Relaxed structures: MgAg3Ga3

The outermost plane of Ag on both faces of a (10-11) film of MgAg3Ga3 was replaced by Li, Cu or Zn. The film has 28 atoms in its cell. They relaxed, at the in-plane lattice that an earlier step gave it.

A (10-11) film of MgAg3Ga3, about 13 Å thick (on the ordered crystal's own axes), relaxed in PBEsol:
28
Lattice="6.4521 -0.0002 0 -1.0868 6.3599 0 0 0 23.8685" pbc="T T F"
Ga 0.086 1.815 7.035
Ga 3.591 5.97 7.035
Ag 2.74 1.261 7.235
Ag 4.584 3.446 7.235
Ga 1.97 3.781 7.58
Mg -0.205 5.616 7.856
Ga 5.248 1.016 9.501
Ag 0.04 3.45 9.565
Ag 1.972 5.74 9.565
Ga 2.168 1.867 9.758
Ga 3.89 3.909 9.758
Mg 0.001 5.442 11.495
Ag 0.265 1.622 11.707
Ag 3.811 5.825 11.707
Ag 2.927 1.128 12.161
Ag 4.747 3.284 12.161
Mg 2.104 3.668 12.374
Ga 1.025 0.883 14.11
Ga 4.667 5.201 14.11
Ag 0.134 3.37 14.303
Ag 2.066 5.66 14.303
Ga 4.397 1.734 14.368
Mg 2.311 3.494 16.012
Ga 0.135 5.329 16.289
Ag 0.452 1.489 16.633
Ag 3.974 5.663 16.633
Ga 3.107 0.935 16.834
Ga 4.967 3.14 16.834

A (10-11) film of MgAg3Ga3, about 13 Å thick (on the ordered crystal's own axes), relaxed in r2SCAN:
28
Lattice="6.4521 -0.0002 0 -1.0868 6.3599 0 0 0 23.8685" pbc="T T F"
Ga 0.088 1.801 6.972
Ga 3.605 5.969 6.972
Ag 2.734 1.253 7.126
Ag 4.591 3.454 7.126
Ga 1.996 3.759 7.579
Mg -0.172 5.588 7.725
Ga 5.305 0.967 9.433
Ag 0.025 3.444 9.504
Ag 1.974 5.755 9.504
Ga 2.201 1.87 9.737
Ga 3.892 3.876 9.737
Mg 0.004 5.44 11.442
Ag 0.269 1.627 11.667
Ag 3.806 5.82 11.667
Ag 2.923 1.123 12.201
Ag 4.751 3.29 12.201
Mg 2.101 3.67 12.426
Ga 0.992 0.88 14.131
Ga 4.665 5.234 14.131
Ga 4.339 1.783 14.436
Ag 0.131 3.355 14.364
Ag 2.08 5.666 14.364
Mg 2.277 3.522 16.143
Ga 0.109 5.351 16.289
Ag 0.458 1.497 16.743
Ag 3.966 5.656 16.743
Ga 3.104 0.949 16.897
Ga 4.953 3.141 16.897

A (10-11) film of MgAg3Ga3, about 13 Å thick (on the ordered crystal's own axes), with Li for the outermost Ag, relaxed in PBEsol:
28
Lattice="6.4521 -0.0002 0 -1.0868 6.3599 0 0 0 22.7978" pbc="T T F"
Li 2.484 1.332 6.355
Li 4.471 3.687 6.355
Ga -0.144 1.888 6.839
Ga 3.48 6.184 6.839
Ga 1.776 3.945 7.054
Mg -0.498 5.863 7.981
Ga 2.1 1.875 9.035
Ga 3.871 3.974 9.035
Ga 4.858 1.345 9.21
Ag 0.023 3.539 9.197
Ag 1.881 5.741 9.197
Ag 0.271 1.594 11.211
Ag 3.84 5.824 11.211
Mg 2.097 3.674 11.438
Mg 0.008 5.436 11.36
Ag 2.921 1.156 11.587
Ag 4.718 3.286 11.587
Ga 4.786 1.405 13.588
Ag 0.225 3.369 13.6
Ag 2.083 5.571 13.6
Ga 1.092 0.875 13.763
Ga 4.686 5.136 13.763
Mg 2.603 3.247 14.817
Ga 0.329 5.165 15.744
Ga 3.336 0.862 15.959
Ga 5.078 2.926 15.959
Li 0.708 1.418 16.443
Li 4.087 5.423 16.443

A (10-11) film of MgAg3Ga3, about 13 Å thick (on the ordered crystal's own axes), with Li for the outermost Ag, relaxed in r2SCAN:
28
Lattice="6.4521 -0.0002 0 -1.0868 6.3599 0 0 0 22.7978" pbc="T T F"
Li 2.393 1.18 6.32
Li 4.605 3.803 6.32
Ga -0.16 1.877 6.778
Ga 3.488 6.202 6.778
Ga 1.757 3.961 6.971
Mg -0.762 6.086 8.434
Ga 2.056 1.946 8.958
Ga 3.793 4.005 8.958
Ag -0.046 3.611 9.138
Ag 1.799 5.797 9.138
Ga 4.68 1.494 9.161
Ag 0.27 1.59 11.084
Ag 3.843 5.826 11.084
Mg 2.089 3.68 11.287
Mg 0.016 5.43 11.511
Ag 2.922 1.16 11.714
Ag 4.714 3.284 11.714
Ga 4.964 1.255 13.637
Ag 0.307 3.313 13.66
Ag 2.151 5.499 13.66
Ga 1.136 0.804 13.84
Ga 4.764 5.105 13.84
Mg 2.868 3.024 14.364
Ga 0.348 5.149 15.827
Ga 3.353 0.873 16.019
Ga 5.07 2.908 16.019
Li 0.8 1.57 16.477
Li 3.952 5.307 16.477

A (10-11) film of MgAg3Ga3, about 13 Å thick (on the ordered crystal's own axes), with Cu for the outermost Ag, relaxed in PBEsol:
28
Lattice="6.4521 -0.0002 0 -1.0868 6.3599 0 0 0 22.7978" pbc="T T F"
Ga 0.222 1.795 6.598
Ga 3.633 5.839 6.598
Ga 2.222 3.568 6.973
Cu 3.013 1.206 7.066
Cu 4.684 3.187 7.066
Mg -0.041 5.477 7.12
Ga 5.103 1.138 8.915
Ag 0.135 3.477 9.044
Ag 1.96 5.641 9.044
Ga 2.146 1.786 9.247
Ga 3.966 3.943 9.247
Mg 0.007 5.437 11.044
Ag 0.251 1.609 11.135
Ag 3.822 5.842 11.135
Ag 2.942 1.141 11.663
Ag 4.736 3.268 11.663
Mg 2.098 3.673 11.754
Ga 1.046 0.964 13.551
Ga 4.591 5.166 13.551
Ag 0.145 3.469 13.754
Ag 1.97 5.633 13.754
Ga 4.542 1.612 13.883
Cu 0.179 1.544 15.732
Mg 2.146 3.633 15.678
Cu 3.874 5.923 15.732
Ga -0.117 5.542 15.825
Ga 2.97 0.955 16.2
Ga 4.924 3.271 16.2

A (10-11) film of MgAg3Ga3, about 13 Å thick (on the ordered crystal's own axes), with Cu for the outermost Ag, relaxed in r2SCAN:
28
Lattice="6.4521 -0.0002 0 -1.0868 6.3599 0 0 0 22.7978" pbc="T T F"
Ga 0.258 1.789 6.529
Ga 3.645 5.804 6.529
Ga 2.266 3.531 6.919
Cu 2.981 1.166 6.997
Cu 4.718 3.225 6.997
Mg 0.008 5.436 6.954
Ga 5.044 1.188 8.805
Ag 0.165 3.475 8.976
Ag 1.968 5.612 8.976
Ga 2.213 1.778 9.244
Ga 3.985 3.879 9.244
Mg 0.01 5.434 11.012
Ag 0.251 1.614 11.058
Ag 3.816 5.841 11.058
Ag 2.942 1.136 11.74
Ag 4.741 3.269 11.74
Mg 2.095 3.676 11.786
Ga 0.979 0.972 13.554
Ga 4.572 5.231 13.554
Ag 0.138 3.498 13.822
Ag 1.941 5.635 13.822
Ga 4.601 1.562 13.993
Cu 0.211 1.584 15.801
Mg 2.097 3.674 15.844
Cu 3.84 5.885 15.801
Ga -0.161 5.578 15.879
Ga 2.934 0.961 16.269
Ga 4.912 3.305 16.269

A (10-11) film of MgAg3Ga3, about 13 Å thick (on the ordered crystal's own axes), with Zn for the outermost Ag, relaxed in PBEsol:
28
Lattice="6.4521 -0.0002 0 -1.0868 6.3599 0 0 0 22.7978" pbc="T T F"
Ga 0.143 1.821 6.443
Ga 3.595 5.912 6.443
Zn 2.871 1.296 6.72
Zn 4.572 3.311 6.72
Ga 2.02 3.739 7.04
Mg -0.183 5.597 7.24
Ga 5.376 0.907 8.949
Ag 0.012 3.409 8.945
Ag 2.007 5.773 8.945
Ga 2.157 1.864 9.222
Ga 3.891 3.92 9.222
Mg 0.007 5.437 10.856
Ag 0.269 1.627 11.171
Ag 3.807 5.821 11.171
Ag 2.924 1.123 11.627
Ag 4.75 3.289 11.627
Mg 2.099 3.673 11.941
Ga 1.036 0.886 13.576
Ga 4.666 5.19 13.576
Ga 4.268 1.842 13.849
Ag 0.098 3.337 13.853
Ag 2.093 5.701 13.853
Mg 2.288 3.513 15.558
Ga 0.085 5.371 15.758
Zn 0.321 1.454 16.078
Zn 3.986 5.799 16.078
Ga 3.049 0.929 16.354
Ga 4.963 3.198 16.354

A (10-11) film of MgAg3Ga3, about 13 Å thick (on the ordered crystal's own axes), with Zn for the outermost Ag, relaxed in r2SCAN:
28
Lattice="6.4521 -0.0002 0 -1.0868 6.3599 0 0 0 22.7978" pbc="T T F"
Ga 0.244 1.748 6.346
Ga 3.684 5.825 6.346
Zn 2.938 1.232 6.583
Zn 4.646 3.256 6.583
Mg -0.024 5.463 6.966
Ga 2.163 3.618 7.121
Ga 5.696 0.638 8.805
Ag -0.014 3.296 8.788
Ag 2.114 5.819 8.788
Ga 2.207 1.828 9.217
Ga 3.935 3.876 9.217
Mg 0.042 5.408 10.646
Ag 0.274 1.629 11.116
Ag 3.806 5.816 11.116
Ag 2.918 1.121 11.682
Ag 4.752 3.294 11.682
Mg 2.063 3.702 12.152
Ga 0.985 0.922 13.581
Ga 4.623 5.233 13.581
Ga 3.948 2.112 13.993
Ag -0.008 3.291 14.01
Ag 2.12 5.814 14.01
Ga -0.058 5.492 15.677
Mg 2.129 3.647 15.832
Zn 0.254 1.518 16.214
Zn 3.912 5.854 16.214
Ga 2.948 1.002 16.452
Ga 4.874 3.285 16.452
